Relaxed structures: Cu4As

Films of Cu4As with (110) faces were cut to different thicknesses. Each has the bulk's composition, and bare surfaces. The in-plane lattice was held at the bulk's, and all atoms relaxed.

Cu4As (I4/m), relaxed in N12 (VASP):
{"group": "I4/m", "cell": {"a": 5.776, "c": 3.707}, "sites": [["As", "2a", 0, 0, 0], ["Cu", "8h", 0.1053, 0.6939, 0.5]]}

The (110) surface of Cu4As (I4/m), 4.1 Å film, relaxed in r2SCAN (VASP):
5
Lattice="4.5105 -0.0099 0 -1.5131 3.3804 0 0 0 16.3691" pbc="T T F"
Cu 0.688 0.308 6.783
Cu 1.4 2.656 7.277
As -0.757 1.69 8.185
Cu 1.597 0.715 9.093
Cu 2.309 3.062 9.586

The (110) surface of Cu4As (I4/m), 4.1 Å film, relaxed in PBEsol (VASP):
5
Lattice="4.4928 -0.0001 0 -1.4998 3.3507 0 0 0 16.3691" pbc="T T F"
Cu 0.698 0.312 6.765
Cu 1.418 2.646 7.284
As -0.75 1.675 8.185
Cu 1.575 0.705 9.085
Cu 2.295 3.038 9.604

The (110) surface of Cu4As (I4/m), 4.1 Å film, relaxed in N12 (VASP):
5
Lattice="4.485 -0.023 0 -1.5143 3.3832 0 0 0 16.3691" pbc="T T F"
Cu 0.657 0.294 6.771
Cu 1.383 2.649 7.297
As -0.757 1.692 8.185
Cu 1.588 0.711 9.072
Cu 2.313 3.066 9.598

The (110) surface of Cu4As (I4/m), 8.2 Å film, relaxed in r2SCAN (VASP):
10
Lattice="4.5105 -0.0099 0 -1.5131 3.3804 0 0 0 20.4698" pbc="T T F"
As -0.115 1.977 6.812
Cu 2.147 0.961 7.438
Cu 2.899 3.326 8.242
Cu 0.691 2.338 9.103
Cu 2.982 1.335 9.826
Cu 0.772 0.346 10.644
Cu 1.55 2.723 11.367
Cu -0.658 1.734 12.228
Cu 1.607 0.719 13.032
As 2.356 3.083 13.658

The (110) surface of Cu4As (I4/m), 8.2 Å film, relaxed in PBEsol (VASP):
10
Lattice="4.4928 -0.0001 0 -1.4998 3.3507 0 0 0 20.4698" pbc="T T F"
As -0.097 1.967 6.806
Cu 2.151 0.963 7.447
Cu 2.896 3.307 8.247
Cu 0.698 2.323 9.102
Cu 2.978 1.333 9.833
Cu 0.765 0.342 10.636
Cu 1.545 2.703 11.368
Cu -0.653 1.719 12.222
Cu 1.592 0.712 13.023
As 2.34 3.059 13.663

The (110) surface of Cu4As (I4/m), 8.2 Å film, relaxed in N12 (VASP):
10
Lattice="4.485 -0.023 0 -1.5143 3.3832 0 0 0 20.4698" pbc="T T F"
As -0.085 1.993 6.823
Cu 2.164 0.969 7.382
Cu 2.888 3.323 8.207
Cu 0.693 2.34 9.091
Cu 2.964 1.327 9.822
Cu 0.764 0.342 10.648
Cu 1.521 2.711 11.379
Cu -0.675 1.728 12.263
Cu 1.564 0.7 13.087
As 2.298 3.059 13.647

The (110) surface of Cu4As (I4/m), 12.3 Å film, relaxed in r2SCAN (VASP):
15
Lattice="4.5105 -0.0099 0 -1.5131 3.3804 0 0 0 24.5705" pbc="T T F"
Cu 0.739 0.331 6.765
Cu 1.336 2.627 7.397
As 3.516 1.574 7.701
Cu 1.642 0.735 9.104
Cu 2.338 3.075 9.831
Cu 0.056 2.054 10.489
Cu 2.233 0.999 11.45
As 0 0 12.285
Cu 0.765 2.371 13.12
Cu 2.942 1.317 14.082
Cu 0.659 0.295 14.74
Cu 1.355 2.636 15.466
As -0.518 1.797 16.869
Cu 1.661 0.744 17.173
Cu 2.259 3.04 17.805

The (110) surface of Cu4As (I4/m), 12.3 Å film, relaxed in N12 (VASP):
15
Lattice="4.485 -0.023 0 -1.5143 3.3832 0 0 0 24.5705" pbc="T T F"
Cu 0.724 0.324 6.784
Cu 1.376 2.646 7.43
As 3.576 1.601 7.882
Cu 1.607 0.719 9.105
Cu 2.299 3.06 9.864
Cu 0.025 2.042 10.513
Cu 2.213 0.991 11.47
As 0 0 12.285
Cu 0.757 2.369 13.101
Cu 2.946 1.318 14.058
Cu 0.672 0.301 14.706
Cu 1.364 2.641 15.465
As -0.606 1.759 16.689
Cu 1.595 0.714 17.141
Cu 2.247 3.036 17.787
